V3RuCN3 (P3m1)

V3RuCN3 was built from Mo3RuCN3 (P3m1; itself made from MoN by substitution) by replacing Mo by V.

The geometry is from PBEsol (420 eV cutoff) under symmetry constraints. Values from the machine-learned potential SevenNet-l3i5 follow a separate relaxation.

Computing times, on virtual CPUs of a shared Intel Xeon (Granite Rapids) server
Method | k-points | One run
PBEsol | 14×14×3 | 44 s on 1 CPU
r2SCAN+rVV10 | 14×14×3 | 36 s on 1 CPU
SevenNet-l3i5 | n/a | under 1 s on 1 CPU
One run is the wall time to compute the 8-atom cell from scratch, at fixed geometry with those k-points, plus any analysis of its bands, orbitals and charges, which differs between methods.

A machine-learned potential finds that this structure, once disturbed, distorts and gains at least 46 meV per atom. The density of states is a broadened average over interpolated bands, and can be 20% or more from the value at the Fermi level itself. The formation energy's elemental references include diamond-cubic C.

Trigonal, P3m1 (No. 156), with a = 2.763 Å, c = 10.684 Å
C 1b (1/3, 2/3, 0.3779)
N 1c (2/3, 1/3, 0.6300), 1c (2/3, 1/3, 0.8701), 1b (1/3, 2/3, 0.1015)
V 1a (0, 0, 0.7534), 1a (0, 0, 0.5094), 1a (0, 0, 0.9994)
Ru 1a (0, 0, 0.2582)

Method | Formation energy (eV/atom) | Volume per atom (Å³) | Density of states at E_F (states/eV per atom)
PBEsol | −0.731 | 8.83 | 0.56
SevenNet-l3i5 | −0.581 | 9.46 | n/a

It has no band gap in PBEsol, and the states at the Fermi level are mainly V d and Ru d.

At 0 K, SevenNet-l3i5 finds it unstable, with imaginary vibration at the zone centre (down to 83i cm⁻¹).